Relaxed structures: K2Mg2Si2O7

Films of K2Mg2Si2O7 with (10-10) faces were cut to different thicknesses. Each has the bulk's composition, and bare surfaces. The in-plane lattice was held at the bulk's, and all atoms relaxed.

K2Mg2Si2O7 (P-31m), relaxed in HSE06:
{"group": "P-31m", "cell": {"a": 5.091, "c": 6.588}, "sites": [["K", "2c", "1/3", "2/3", 0], ["Mg", "2d", "1/3", "2/3", 0.5], ["O", "1a", 0, 0, 0], ["O", "6k", 0, 0.3096, 0.319], ["Si", "2e", 0, 0, 0.2574]]}

K2Mg2Si2O7 (P-31m), relaxed in r2SCAN+rVV10:
{"group": "P-31m", "cell": {"a": 5.061, "c": 6.575}, "sites": [["K", "2c", "1/3", "2/3", 0], ["Mg", "2d", "1/3", "2/3", 0.5], ["O", "1a", 0, 0, 0], ["O", "6k", 0, 0.3116, 0.319], ["Si", "2e", 0, 0, 0.2576]]}

The (10-10) surface of K2Mg2Si2O7 (P-31m), 4.4 Å film, relaxed in HSE06:
13
Lattice="5.0912 0 0 0 6.5885 0 0 0 15.9369" pbc="T T F"
K 0 0 6.251
O 1.508 2.021 6.621
O 3.584 4.567 6.621
Mg 0 3.294 6.737
O 2.546 0 7.968
Si 2.357 1.65 7.968
O 3.943 2.134 7.968
O 1.149 4.454 7.968
Si 2.735 4.939 7.968
Mg 0 3.294 9.2
O 1.508 2.021 9.316
O 3.584 4.567 9.316
K 0 0 9.686

The (10-10) surface of K2Mg2Si2O7 (P-31m), 4.4 Å film, relaxed in PBEsol:
13
Lattice="5.0868 0 0 0 6.5832 0 0 0 15.9369" pbc="T T F"
K 0 0 6.3
O 1.513 2.023 6.606
O 3.574 4.56 6.606
Mg 0 3.292 6.725
O 2.543 0 7.968
Si 2.357 1.658 7.968
O 3.959 2.125 7.968
O 1.128 4.459 7.968
Si 2.73 4.925 7.968
Mg 0 3.292 9.212
O 1.513 2.023 9.331
O 3.574 4.56 9.331
K 0 0 9.637

The (10-10) surface of K2Mg2Si2O7 (P-31m), 4.4 Å film, relaxed in r2SCAN:
13
Lattice="5.0796 0 0 0 6.5912 0 0 0 15.9369" pbc="T T F"
K 0 0 6.286
O 1.519 2.031 6.619
O 3.561 4.56 6.619
Mg 0 3.296 6.73
O 2.54 0 7.968
Si 2.362 1.653 7.968
O 3.954 2.125 7.968
O 1.125 4.466 7.968
Si 2.718 4.938 7.968
Mg 0 3.296 9.206
O 1.519 2.031 9.318
O 3.561 4.56 9.318
K 0 0 9.651

The (10-10) surface of K2Mg2Si2O7 (P-31m), 4.4 Å film, relaxed in r2SCAN+rVV10:
13
Lattice="5.0614 0 0 0 6.5753 0 0 0 15.9369" pbc="T T F"
K 0 0 6.301
O 1.521 2.03 6.617
O 3.541 4.545 6.617
Mg 0 3.288 6.728
O 2.531 0 7.968
Si 2.359 1.652 7.968
O 3.952 2.116 7.968
O 1.11 4.46 7.968
Si 2.703 4.924 7.968
Mg 0 3.288 9.209
O 1.521 2.03 9.32
O 3.541 4.545 9.32
K 0 0 9.636

The (10-10) surface of K2Mg2Si2O7 (P-31m), 8.8 Å film, relaxed in HSE06:
26
Lattice="5.0912 0 0 0 6.5885 0 0 0 20.3423" pbc="T T F"
K 0 0 6.055
O 1.515 1.982 6.629
O 3.576 4.606 6.629
Mg 0 3.294 6.871
Si 2.423 1.655 7.931
O 3.993 2.09 7.908
O 1.098 4.498 7.908
Si 2.668 4.933 7.931
O 2.546 0 8.079
K 0 0 9.319
O 1.68 2.123 9.322
O 3.412 4.466 9.322
Mg 0 3.294 9.585
Mg 2.546 3.294 10.757
K 2.546 0 11.023
O 4.225 2.123 11.02
O 0.866 4.466 11.02
O 0 0 12.263
Si 4.969 1.655 12.411
O 1.448 2.09 12.435
O 3.643 4.498 12.435
Si 0.123 4.933 12.411
Mg 2.546 3.294 13.472
O 4.061 1.982 13.713
O 1.03 4.606 13.713
K 2.546 0 14.287

The (10-10) surface of K2Mg2Si2O7 (P-31m), 8.8 Å film, relaxed in PBEsol:
26
Lattice="5.0868 0 0 0 6.5832 0 0 0 20.3423" pbc="T T F"
K 0 0 6.132
O 1.525 1.992 6.615
O 3.561 4.592 6.615
Mg 0 3.292 6.847
Si 2.427 1.664 7.932
O 4.014 2.083 7.919
O 1.073 4.5 7.919
Si 2.66 4.919 7.932
O 2.543 0 8.079
K 0 0 9.341
O 1.679 2.117 9.334
O 3.408 4.466 9.334
Mg 0 3.292 9.564
Mg 2.543 3.292 10.778
K 2.543 0 11.001
O 4.222 2.117 11.009
O 0.865 4.466 11.009
O 0 0 12.264
Si 4.97 1.664 12.41
O 1.471 2.083 12.423
O 3.616 4.5 12.423
Si 0.117 4.919 12.41
Mg 2.543 3.292 13.495
O 4.069 1.992 13.727
O 1.018 4.592 13.727
K 2.543 0 14.21

The (10-10) surface of K2Mg2Si2O7 (P-31m), 8.8 Å film, relaxed in r2SCAN:
26
Lattice="5.0796 0 0 0 6.5912 0 0 0 20.3423" pbc="T T F"
K 0 0 6.118
O 1.528 1.997 6.633
O 3.551 4.594 6.633
Mg 0 3.296 6.858
Si 2.428 1.659 7.939
O 4.004 2.088 7.922
O 1.076 4.503 7.922
Si 2.652 4.932 7.939
O 2.54 0 8.075
K 0 0 9.339
O 1.684 2.122 9.33
O 3.396 4.47 9.33
Mg 0 3.296 9.568
Mg 2.54 3.296 10.775
K 2.54 0 11.003
O 4.223 2.122 11.012
O 0.856 4.47 11.012
O 0 0 12.267
Si 4.967 1.659 12.404
O 1.464 2.088 12.42
O 3.615 4.503 12.42
Si 0.112 4.932 12.404
Mg 2.54 3.296 13.484
O 4.068 1.997 13.71
O 1.011 4.594 13.71
K 2.54 0 14.224

The (10-10) surface of K2Mg2Si2O7 (P-31m), 8.8 Å film, relaxed in r2SCAN+rVV10:
26
Lattice="5.0614 0 0 0 6.5753 0 0 0 20.3423" pbc="T T F"
K 0 0 6.155
O 1.532 2 6.636
O 3.529 4.576 6.636
Mg 0 3.288 6.855
Si 2.424 1.659 7.946
O 4.002 2.082 7.934
O 1.06 4.494 7.934
Si 2.638 4.917 7.946
O 2.531 0 8.079
O 1.68 2.116 9.336
O 3.382 4.46 9.336
K 0 0 9.352
Mg 0 3.288 9.56
Mg 2.531 3.288 10.783
K 2.531 0 10.99
O 4.21 2.116 11.006
O 0.851 4.46 11.006
O 0 0 12.264
Si 4.955 1.659 12.397
O 1.471 2.082 12.408
O 3.59 4.494 12.408
Si 0.107 4.917 12.397
Mg 2.531 3.288 13.488
O 4.063 2 13.706
O 0.998 4.576 13.706
K 2.531 0 14.187

The (10-10) surface of K2Mg2Si2O7 (P-31m), 13.2 Å film, relaxed in HSE06:
39
Lattice="5.0912 0 0 0 6.5885 0 0 0 24.7477" pbc="T T F"
K 0 0 6.031
O 1.515 1.98 6.631
O 3.576 4.608 6.631
Mg 0 3.294 6.864
Si 2.425 1.662 7.936
O 3.998 2.086 7.897
O 1.093 4.502 7.897
Si 2.667 4.926 7.936
O 2.546 0 8.082
K 0 0 9.255
O 1.694 2.132 9.329
O 3.397 4.457 9.329
Mg 0 3.294 9.574
K 2.546 0 10.876
Mg 2.546 3.294 10.902
O 4.286 2.09 11.015
O 0.805 4.499 11.015
O 0 0 12.374
Si 5.086 1.68 12.374
O 1.562 2.111 12.374
O 3.529 4.478 12.374
Si 0.005 4.909 12.374
O 4.286 2.09 13.733
O 0.805 4.499 13.733
Mg 2.546 3.294 13.846
K 2.546 0 13.871
Mg 0 3.294 15.173
O 1.694 2.132 15.418
O 3.397 4.457 15.418
K 0 0 15.493
O 2.546 0 16.666
Si 2.425 1.662 16.812
Si 2.667 4.926 16.812
O 3.998 2.086 16.851
O 1.093 4.502 16.851
Mg 0 3.294 17.884
O 1.515 1.98 18.116
O 3.576 4.608 18.116
K 0 0 18.717

The (10-10) surface of K2Mg2Si2O7 (P-31m), 13.2 Å film, relaxed in PBEsol:
39
Lattice="5.0868 0 0 0 6.5832 0 0 0 24.7477" pbc="T T F"
K 0 0 6.108
O 1.525 1.989 6.619
O 3.562 4.595 6.619
Mg 0 3.292 6.843
Si 2.428 1.67 7.939
O 4.018 2.079 7.91
O 1.069 4.504 7.91
Si 2.659 4.913 7.939
O 2.543 0 8.086
K 0 0 9.285
O 1.693 2.127 9.343
O 3.394 4.456 9.343
Mg 0 3.292 9.557
K 2.543 0 10.88
Mg 2.543 3.292 10.903
O 4.276 2.086 11.004
O 0.811 4.497 11.004
O 0 0 12.374
Si 5.081 1.686 12.374
O 1.575 2.108 12.374
O 3.512 4.476 12.374
Si 0.006 4.897 12.374
O 4.276 2.086 13.744
O 0.811 4.497 13.744
Mg 2.543 3.292 13.844
K 2.543 0 13.868
Mg 0 3.292 15.19
O 1.693 2.127 15.405
O 3.394 4.456 15.405
K 0 0 15.463
O 2.543 0 16.661
Si 2.428 1.67 16.809
O 4.018 2.079 16.837
O 1.069 4.504 16.837
Si 2.659 4.913 16.809
Mg 0 3.292 17.904
O 1.525 1.989 18.129
O 3.562 4.595 18.129
K 0 0 18.639

The (10-10) surface of K2Mg2Si2O7 (P-31m), 13.2 Å film, relaxed in r2SCAN:
39
Lattice="5.0796 0 0 0 6.5912 0 0 0 24.7477" pbc="T T F"
K 0 0 6.1
O 1.528 1.996 6.639
O 3.551 4.596 6.639
Mg 0 3.296 6.858
Si 2.429 1.666 7.947
O 4.008 2.085 7.918
O 1.072 4.507 7.918
Si 2.651 4.926 7.947
O 2.54 0 8.083
K 0 0 9.29
O 1.697 2.13 9.342
O 3.383 4.461 9.342
Mg 0 3.296 9.564
K 2.54 0 10.884
Mg 2.54 3.296 10.905
O 4.276 2.091 11.013
O 0.804 4.5 11.013
O 0 0 12.374
Si 5.075 1.682 12.374
O 1.566 2.111 12.374
O 3.514 4.48 12.374
Si 0.004 4.909 12.374
O 4.276 2.091 13.735
O 0.804 4.5 13.735
Mg 2.54 3.296 13.842
K 2.54 0 13.864
Mg 0 3.296 15.183
O 1.697 2.13 15.406
O 3.383 4.461 15.406
K 0 0 15.458
O 2.54 0 16.665
Si 2.429 1.666 16.8
O 4.008 2.085 16.829
O 1.072 4.507 16.829
Si 2.651 4.926 16.8
Mg 0 3.296 17.89
O 1.528 1.996 18.108
O 3.551 4.596 18.108
K 0 0 18.647

The (10-10) surface of K2Mg2Si2O7 (P-31m), 13.2 Å film, relaxed in r2SCAN+rVV10:
39
Lattice="5.0614 0 0 0 6.5753 0 0 0 24.7477" pbc="T T F"
K 0 0 6.148
O 1.532 1.998 6.65
O 3.529 4.577 6.65
Mg 0 3.288 6.862
O 4.006 2.079 7.939
O 1.056 4.497 7.939
Si 2.425 1.664 7.962
Si 2.636 4.911 7.962
O 2.531 0 8.094
K 0 0 9.317
O 1.692 2.124 9.355
O 3.37 4.451 9.355
Mg 0 3.288 9.563
K 2.531 0 10.891
Mg 2.531 3.288 10.91
O 4.259 2.086 11.013
O 0.802 4.489 11.013
O 0 0 12.374
Si 5.057 1.681 12.374
O 1.566 2.105 12.374
O 3.496 4.47 12.374
Si 0.004 4.895 12.374
O 4.259 2.086 13.735
O 0.802 4.489 13.735
Mg 2.531 3.288 13.838
K 2.531 0 13.856
Mg 0 3.288 15.184
K 0 0 15.431
O 1.692 2.124 15.392
O 3.37 4.451 15.392
O 2.531 0 16.654
Si 2.425 1.664 16.786
O 4.006 2.079 16.809
O 1.056 4.497 16.809
Si 2.636 4.911 16.786
Mg 0 3.288 17.885
O 1.532 1.998 18.097
O 3.529 4.577 18.097
K 0 0 18.6
